Relaxed structures: CsRbW4O12

In CsRbW4O12, every O atom was replaced by N or S. Each began in the structure of CsRbW4O12, and the atoms and the lattice relaxed within its symmetry.

CsRbW4N12 (F-43m), held on the lattice of CsRbW4O12, relaxed in PBEsol (Quantum ESPRESSO):
{"group": "F-43m", "cell": {"a": 10.328}, "sites": [["Cs", "4d", 0.25, 0.25, 0.75], ["N", "24f", 0, 0, 0.2943], ["N", "24g", 0.0819, 0.25, 0.25], ["Rb", "4a", 0, 0, 0], ["W", "16e", 0.1164, 0.1164, 0.3836]]}
